Relaxed structures: TiSi2

Films of TiSi2 were cut with (001), (010), (100) or (110) faces. Each has the bulk's composition, and bare surfaces. The in-plane lattice was held at the bulk's, and all atoms relaxed.

The (100) surface of TiSi2 (Fddd), 9.5 Å film, relaxed in PBEsol:
24
Lattice="5.8976 0.0001 0 -0.222 5.8934 0 0 0 21.3333" pbc="T T F"
Ti 0 0 6.532
Si 1.874 1.688 6.68
Si 3.801 4.205 6.68
Si 3.974 1.015 7.653
Ti -0.111 2.947 7.689
Si 1.702 4.879 7.653
Si 0.894 0.951 8.894
Ti 2.838 2.947 8.86
Si 4.782 4.943 8.894
Ti 2.949 0 10.044
Si 4.868 1.992 10.065
Si 0.807 3.902 10.065
Ti 0 0 11.289
Si 1.92 1.992 11.268
Si 3.756 3.902 11.268
Si 3.842 0.951 12.439
Si 1.833 4.943 12.439
Ti -0.111 2.947 12.473
Ti 2.838 2.947 13.645
Si 1.025 1.014 13.68
Si 4.651 4.879 13.68
Si 4.823 1.688 14.654
Si 0.852 4.205 14.654
Ti 2.949 0 14.801

The (110) surface of TiSi2 (Fddd), 8.2 Å film, relaxed in PBEsol:
24
Lattice="8.496 0 0 0 4.7334 0 0 0 20.5219" pbc="T T F"
Si 6.565 0.247 6.74
Si 4.055 2.613 6.74
Ti 2.123 1.124 7.158
Ti 0.001 3.491 7.158
Si 4.328 0.104 7.86
Si 6.292 2.47 7.86
Si 8.46 1.14 8.386
Si 2.16 3.506 8.386
Ti 6.367 0.019 9.363
Ti 4.253 2.386 9.363
Si 2.13 1.072 9.807
Si 8.49 3.439 9.807
Si 4.242 0.04 10.715
Si 6.378 2.406 10.715
Ti 0.005 1.093 11.159
Ti 2.119 3.459 11.159
Si 4.212 2.339 12.136
Si 6.408 4.706 12.136
Si 2.044 1.008 12.662
Si 0.08 3.375 12.662
Ti 6.371 2.355 13.364
Ti 4.249 4.721 13.364
Si 8.303 0.865 13.782
Si 2.317 3.232 13.782
